Relaxed structures: Zr2CN

One point defect at a time was put into strained Zr2CN: C vacancy; Zr vacancy (next to 2 C and 4 N); N interstitial. The perfect cell has 32 atoms. Its lattice was held, and the atoms relaxed.

A neutral C vacancy in Zr2CN (Pmmm), under +3% of biaxial strain in the (100) plane ({110} on the underlying cubic axes), 32-atom cell, relaxed in PBEsol:
{"group": "Fmmm", "cell": {"a": 9.501, "b": 12.843, "c": 13.433}, "sites": [["C", "4b", 0, 0, 0.5], ["C", "8c", 0, 0.25, 0.25], ["C", "8h", 0, 0.2464, 0], ["C", "8i", 0, 0, 0.2488], ["N", "32p", 0.2492, 0.1243, 0.1245], ["Zr", "8d", 0.25, 0, 0.25], ["Zr", "8e", 0.25, 0.25, 0], ["Zr", "8f", 0.25, 0.25, 0.25], ["Zr", "8g", 0.2369, 0, 0.5], ["Zr", "16m", 0, 0.1246, 0.375], ["Zr", "16m", 0, 0.1291, 0.1301]]}

A neutral Zr vacancy (next to 2 C and 4 N) in Zr2CN (Pmmm), under +3% of biaxial strain in the (100) plane ({110} on the underlying cubic axes), 32-atom cell, relaxed in PBEsol:
{"group": "Fmmm", "cell": {"a": 9.501, "b": 12.843, "c": 13.433}, "sites": [["C", "8d", 0.25, 0, 0.25], ["C", "8e", 0.25, 0.25, 0], ["C", "8f", 0.25, 0.25, 0.25], ["C", "8g", 0.2345, 0, 0], ["N", "16m", 0, 0.126, 0.1256], ["N", "16m", 0, 0.1311, 0.3677], ["Zr", "4a", 0, 0, 0], ["Zr", "8c", 0, 0.25, 0.25], ["Zr", "8h", 0, 0.2409, 0.5], ["Zr", "8i", 0, 0, 0.2554], ["Zr", "32p", 0.2491, 0.1239, 0.3761]]}

A neutral N interstitial in Zr2CN (Pmmm), under +3% of biaxial strain in the (100) plane ({110} on the underlying cubic axes), 32-atom cell, relaxed in PBEsol:
{"group": "Fmm2", "cell": {"a": 12.843, "b": 13.433, "c": 9.501}, "sites": [["C", "4a", 0, 0, 0.4937], ["C", "4a", 0, 0, 0.929], ["C", "8b", 0.25, 0.25, 0.4907], ["C", "8c", 0, 0.2476, 0.9927], ["C", "8d", 0.2474, 0, 0.9929], ["N", "4a", 0, 0, 0.0634], ["N", "16e", 0.1264, 0.1264, 0.2468], ["N", "16e", 0.1273, 0.1276, 0.7373], ["Zr", "4a", 0, 0, 0.2681], ["Zr", "4a", 0, 0, 0.7221], ["Zr", "8b", 0.25, 0.25, 0.2424], ["Zr", "8c", 0, 0.2491, 0.2418], ["Zr", "8d", 0.2494, 0, 0.2418], ["Zr", "16e", 0.1241, 0.1244, 0.9898], ["Zr", "16e", 0.1266, 0.1272, 0.4934]]}
